Relaxed structures: RhIn6

One point defect at a time was put into RhIn6: In-on-Rh antisite; In vacancy (site 1 of 3). The perfect cell has 28 atoms. Its lattice was held, and the atoms relaxed.

RhIn6 (P4/mmm), relaxed in r2SCAN:
{"group": "P4/mmm", "cell": {"a": 4.576, "c": 8.014}, "sites": [["In", "1b", 0, 0, 0.5], ["In", "1d", 0.5, 0.5, 0.5], ["In", "4i", 0, 0.5, 0.1921], ["Rh", "1a", 0, 0, 0]]}

RhIn6 (P4/mmm), relaxed in PBEsol:
{"group": "P4/mmm", "cell": {"a": 4.559, "c": 7.893}, "sites": [["In", "1b", 0, 0, 0.5], ["In", "1d", 0.5, 0.5, 0.5], ["In", "4i", 0, 0.5, 0.1938], ["Rh", "1a", 0, 0, 0]]}

A neutral In-on-Rh antisite in RhIn6 (P4/mmm), 28-atom cell, relaxed in r2SCAN:
{"group": "I4/mmm", "cell": {"a": 9.151, "c": 16.028}, "sites": [["In", "2a", 0, 0, 0], ["In", "4d", 0, 0.5, 0.25], ["In", "4e", 0, 0, 0.2492], ["In", "8f", 0.25, 0.25, 0.25], ["In", "16n", 0, 0.2466, 0.404], ["In", "16n", 0, 0.2658, 0.1044], ["Rh", "2b", 0, 0, 0.5], ["Rh", "4c", 0, 0.5, 0]]}

A neutral In-on-Rh antisite in RhIn6 (P4/mmm), 28-atom cell, relaxed in PBEsol:
{"group": "I4/mmm", "cell": {"a": 9.117, "c": 15.786}, "sites": [["In", "2a", 0, 0, 0], ["In", "4d", 0, 0.5, 0.25], ["In", "4e", 0, 0, 0.2485], ["In", "8f", 0.25, 0.25, 0.25], ["In", "16n", 0, 0.2467, 0.403], ["In", "16n", 0, 0.265, 0.1048], ["Rh", "2b", 0, 0, 0.5], ["Rh", "4c", 0, 0.5, 0]]}

A neutral In vacancy (site 1 of 3) in RhIn6 (P4/mmm), 28-atom cell, relaxed in r2SCAN:
{"group": "I4/mmm", "cell": {"a": 9.151, "c": 16.028}, "sites": [["In", "2b", 0, 0, 0.5], ["In", "4c", 0, 0.5, 0], ["In", "8h", 0.2403, 0.2403, 0], ["In", "16n", 0, 0.2476, 0.1513], ["In", "16n", 0, 0.2499, 0.3452], ["Rh", "4d", 0, 0.5, 0.25], ["Rh", "4e", 0, 0, 0.2489]]}

A neutral In vacancy (site 1 of 3) in RhIn6 (P4/mmm), 28-atom cell, relaxed in PBEsol:
{"group": "I4/mmm", "cell": {"a": 9.117, "c": 15.786}, "sites": [["In", "2b", 0, 0, 0.5], ["In", "4c", 0, 0.5, 0], ["In", "8h", 0.2398, 0.2398, 0], ["In", "16n", 0, 0.247, 0.1514], ["In", "16n", 0, 0.2504, 0.3469], ["Rh", "4d", 0, 0.5, 0.25], ["Rh", "4e", 0, 0, 0.2502]]}
